Relaxed structures: Cd3Zn3STe5

In Cd3Zn3STe5, one Zn atom in 6 (site 1 of 3) was replaced by Al, Ga or In. All runs used one cell of 24 atoms, in which the atoms and the lattice relaxed.

Cd3Zn3STe5 (P1), relaxed in r2SCAN+D4:
24
Lattice="0.0335 -4.3347 -7.2117 -0.0329 -4.3346 7.2117 -11.3715 2.1682 0.0525" pbc="T T T"
S -8.975 -2.166 -6.403
Cd -8.879 -2.167 -3.844
Zn -5.014 -4.334 -3.563
Zn -1.214 -2.168 -3.528
Te -2.509 -4.335 -2.764
Te -6.269 -2.167 -2.757
Te -10.129 -4.334 -2.543
Te -10.129 0.001 -2.543
Cd -6.576 -6.501 0.042
Cd -2.474 -4.335 0.035
Cd -6.576 -2.166 0.042
Cd -2.474 0 0.035
Zn -9.951 -4.334 0.121
Zn -9.952 0.001 0.121
S -9.008 -2.166 0.808
Te -5.106 -4.334 1.027
Te -5.107 0.001 1.027
Te -1.022 -6.502 1.054
Te -1.022 -2.167 1.054
Cd -8.912 -2.167 3.368
Zn -5.047 -4.334 3.648
Zn -1.247 -2.168 3.683
Te -2.542 -4.335 4.447
Te -6.302 -2.167 4.455

Al substituting for Zn (site 1 of 3) in Cd3Zn3STe5 (P1), 1 in 6, relaxed in r2SCAN:
24
Lattice="0.023 -4.4326 -7.2073 -0.0244 -4.4335 7.2078 -11.4089 2.2145 0.0372" pbc="T T T"
S -9.028 -2.213 -6.416
Cd -8.921 -2.185 -3.856
Zn -5.07 -4.447 -3.588
Zn -1.183 -2.218 -3.56
Te -2.51 -4.415 -2.776
Te -6.274 -2.226 -2.775
Te -10.178 -4.43 -2.584
Te -10.158 -0.004 -2.54
Cd -6.615 -2.221 0.039
Cd -6.613 -6.648 0.056
Cd -2.496 -4.465 0.084
Cd -2.497 0.031 0.071
Zn -9.891 -4.434 0.187
Zn -9.844 -0.001 0.182
S -9.051 -2.222 0.788
Te -1.026 -6.653 1.015
Te -5.157 -4.43 0.999
Te -1.041 -2.215 1.021
Te -5.157 -0.005 0.99
Cd -8.961 -2.251 3.348
Zn -5.108 -4.423 3.631
Al -1.268 -2.215 3.667
Te -2.54 -4.452 4.423
Te -6.323 -2.21 4.443

Al substituting for Zn (site 1 of 3) in Cd3Zn3STe5 (P1), 1 in 6, relaxed in PBEsol:
24
Lattice="0.0202 -4.3934 -7.1343 -0.0216 -4.3954 7.1355 -11.3139 2.1952 0.0325" pbc="T T T"
S -8.956 -2.193 -6.357
Cd -8.848 -2.166 -3.824
Zn -5.033 -4.408 -3.545
Zn -1.171 -2.199 -3.53
Te -2.498 -4.362 -2.742
Te -6.235 -2.207 -2.746
Te -10.073 -4.391 -2.56
Te -10.07 -0.003 -2.523
Cd -6.558 -2.201 0.041
Cd -6.556 -6.59 0.061
Cd -2.477 -4.423 0.085
Cd -2.477 0.026 0.07
Zn -9.804 -4.395 0.173
Zn -9.762 0 0.17
S -8.976 -2.202 0.775
Te -1.014 -6.596 0.993
Te -5.114 -4.391 0.988
Te -1.025 -2.196 0.995
Te -5.112 -0.006 0.978
Cd -8.882 -2.23 3.308
Zn -5.071 -4.386 3.602
Al -1.256 -2.197 3.639
Te -2.526 -4.428 4.381
Te -6.277 -2.191 4.402

Al substituting for Zn (site 1 of 3) in Cd3Zn3STe5 (P1), 1 in 6, relaxed in r2SCAN+D4:
24
Lattice="0.0248 -4.4165 -7.1764 -0.0261 -4.4159 7.176 -11.35 2.2062 0.0401" pbc="T T T"
S -8.985 -2.205 -6.387
Cd -8.875 -2.176 -3.837
Zn -5.043 -4.43 -3.572
Zn -1.175 -2.213 -3.546
Te -2.496 -4.397 -2.765
Te -6.24 -2.217 -2.761
Te -10.121 -4.414 -2.566
Te -10.102 -0.004 -2.521
Cd -6.585 -2.213 0.04
Cd -6.581 -6.622 0.056
Cd -2.482 -4.445 0.081
Cd -2.483 0.031 0.072
Zn -9.837 -4.42 0.185
Zn -9.79 0.001 0.185
S -9.011 -2.214 0.785
Te -1.018 -6.626 1.009
Te -5.132 -4.413 0.995
Te -1.032 -2.205 1.017
Te -5.132 -0.006 0.986
Cd -8.919 -2.242 3.333
Zn -5.081 -4.405 3.618
Al -1.264 -2.208 3.654
Te -2.526 -4.439 4.405
Te -6.291 -2.201 4.425

Ga substituting for Zn (site 1 of 3) in Cd3Zn3STe5 (P1), 1 in 6, relaxed in r2SCAN:
24
Lattice="0.0416 -4.4198 -7.2231 -0.0383 -4.4189 7.2227 -11.4202 2.214 0.0632" pbc="T T T"
Cd -8.94 -2.191 -3.857
Zn -5.058 -4.4 -3.573
Zn -1.154 -2.205 -3.611
Te -2.524 -4.292 -2.754
Te -6.315 -2.212 -2.764
Te -10.143 -4.426 -2.556
Te -10.148 0.011 -2.547
Cd -6.602 -6.622 0.059
Cd -2.493 -4.395 0.084
Cd -6.608 -2.21 0.054
Cd -2.494 -0.023 0.088
Zn -9.939 -4.414 0.156
Zn -9.916 0.003 0.158
S -9.048 -6.622 0.8
S -9.049 -2.209 0.808
Te -1.034 -6.627 0.982
Te -5.15 -4.414 1.026
Te -5.155 0.001 1.02
Te -1.005 -2.21 1.058
Cd -8.934 -2.223 3.372
Zn -5.103 -4.435 3.658
Ga -1.343 -2.213 3.764
Te -2.568 -4.546 4.473
Te -6.299 -2.204 4.467

Ga substituting for Zn (site 1 of 3) in Cd3Zn3STe5 (P1), 1 in 6, relaxed in PBEsol:
24
Lattice="0.0398 -4.3805 -7.1505 -0.0356 -4.3793 7.1498 -11.3194 2.1954 0.0595" pbc="T T T"
Cd -8.864 -2.171 -3.825
Zn -1.136 -2.185 -3.59
Zn -5.018 -4.361 -3.531
Te -2.507 -4.243 -2.723
Te -6.269 -2.193 -2.735
Te -10.045 -4.387 -2.54
Te -10.054 0.013 -2.529
Cd -6.54 -6.562 0.062
Zn -9.84 -4.374 0.144
Cd -2.471 -4.349 0.085
Cd -6.548 -2.19 0.056
Cd -2.471 -0.03 0.09
Zn -9.822 0.005 0.153
S -8.966 -6.561 0.786
S -8.969 -2.189 0.793
Te -1.024 -6.568 0.953
Te -5.103 -4.372 1.015
Te -5.108 0.001 1.007
Te -0.991 -2.19 1.051
Cd -8.855 -2.202 3.329
Zn -5.062 -4.393 3.629
Ga -1.339 -2.193 3.743
Te -2.548 -4.517 4.432
Te -6.253 -2.183 4.425

Ga substituting for Zn (site 1 of 3) in Cd3Zn3STe5 (P1), 1 in 6, relaxed in r2SCAN+D4:
24
Lattice="0.0437 -4.4017 -7.1924 -0.0404 -4.4007 7.1919 -11.3621 2.2049 0.0666" pbc="T T T"
Cd -8.899 -2.183 -3.841
Zn -5.029 -4.381 -3.555
Zn -1.141 -2.195 -3.602
Te -6.284 -2.204 -2.751
Te -2.508 -4.269 -2.741
Te -10.091 -4.408 -2.541
Te -10.091 0.012 -2.529
Cd -6.57 -6.595 0.058
Cd -2.48 -4.373 0.084
Cd -6.577 -2.201 0.054
Cd -2.481 -0.027 0.089
Zn -9.884 -4.397 0.156
Zn -9.863 0.004 0.162
S -9.006 -6.594 0.797
S -9.008 -2.2 0.806
Te -1.028 -6.6 0.972
Te -5.125 -4.395 1.024
Te -5.131 0.001 1.017
Te -0.997 -2.201 1.062
Cd -8.891 -2.212 3.358
Zn -5.079 -4.417 3.646
Ga -1.345 -2.204 3.756
Te -6.267 -2.194 4.45
Te -2.555 -4.533 4.456

In substituting for Zn (site 1 of 3) in Cd3Zn3STe5 (P1), 1 in 6, relaxed in r2SCAN:
24
Lattice="0.0439 -4.4438 -7.2433 -0.0381 -4.4429 7.2428 -11.5106 2.2293 0.0645" pbc="T T T"
Cd -9.009 -2.192 -3.883
Zn -1.145 -2.214 -3.668
Zn -5.15 -4.397 -3.585
Te -6.403 -2.21 -2.767
Te -2.634 -4.187 -2.729
Te -10.232 0.016 -2.589
Te -10.074 -4.455 -2.526
Cd -6.65 -6.657 0.06
Cd -2.524 -4.406 0.103
Cd -6.656 -2.219 0.061
Zn -9.976 0.001 0.128
Cd -2.525 -0.033 0.117
Zn -9.979 -4.434 0.175
S -9.105 -6.664 0.796
S -9.104 -2.212 0.817
Te -1.031 -6.66 0.94
Te -5.197 -4.436 1.028
Te -0.983 -2.222 0.981
Te -5.204 0.005 1.026
Cd -8.958 -2.249 3.382
Zn -5.174 -4.477 3.662
In -1.373 -2.224 3.851
Te -2.67 -4.696 4.525
Te -6.325 -2.222 4.484

In substituting for Zn (site 1 of 3) in Cd3Zn3STe5 (P1), 1 in 6, relaxed in PBEsol:
24
Lattice="0.0412 -4.4017 -7.17 -0.0339 -4.3998 7.169 -11.4084 2.2099 0.0591" pbc="T T T"
Cd -8.935 -2.17 -3.855
Zn -1.119 -2.192 -3.659
Zn -5.11 -4.356 -3.546
Te -2.618 -4.124 -2.698
Te -6.36 -2.19 -2.74
Te -10.136 0.018 -2.569
Te -9.981 -4.413 -2.515
Cd -6.586 -6.591 0.062
Cd -2.499 -4.35 0.104
Cd -6.593 -2.197 0.06
Zn -9.884 0.003 0.124
Cd -2.499 -0.045 0.119
Zn -9.877 -4.388 0.16
S -9.021 -6.597 0.778
S -9.021 -2.19 0.8
Te -1.019 -6.595 0.9
Te -5.147 -4.392 1.015
Te -0.967 -2.201 0.993
Te -5.154 0.006 1.01
Cd -8.876 -2.226 3.337
Zn -5.132 -4.432 3.63
In -1.376 -2.203 3.848
Te -6.276 -2.199 4.44
Te -2.65 -4.675 4.484

In substituting for Zn (site 1 of 3) in Cd3Zn3STe5 (P1), 1 in 6, relaxed in r2SCAN+D4:
24
Lattice="0.0468 -4.4258 -7.2112 -0.0406 -4.4246 7.2105 -11.4542 2.2206 0.0689" pbc="T T T"
Cd -8.973 -2.185 -3.868
Zn -1.128 -2.203 -3.666
Zn -5.123 -4.377 -3.565
Te -6.377 -2.201 -2.755
Te -2.619 -4.156 -2.714
Te -10.176 0.016 -2.57
Te -10.026 -4.439 -2.513
Cd -6.618 -6.63 0.06
Cd -2.51 -4.379 0.106
Cd -6.624 -2.209 0.06
Zn -9.925 0.001 0.132
Cd -2.51 -0.042 0.12
Zn -9.924 -4.413 0.174
S -9.064 -6.636 0.791
S -9.062 -2.203 0.815
Te -1.024 -6.633 0.923
Te -5.172 -4.418 1.025
Te -0.971 -2.213 0.997
Te -5.179 0.005 1.024
Cd -8.913 -2.239 3.368
Zn -5.152 -4.46 3.649
In -1.383 -2.215 3.856
Te -2.659 -4.691 4.508
Te -6.291 -2.212 4.466
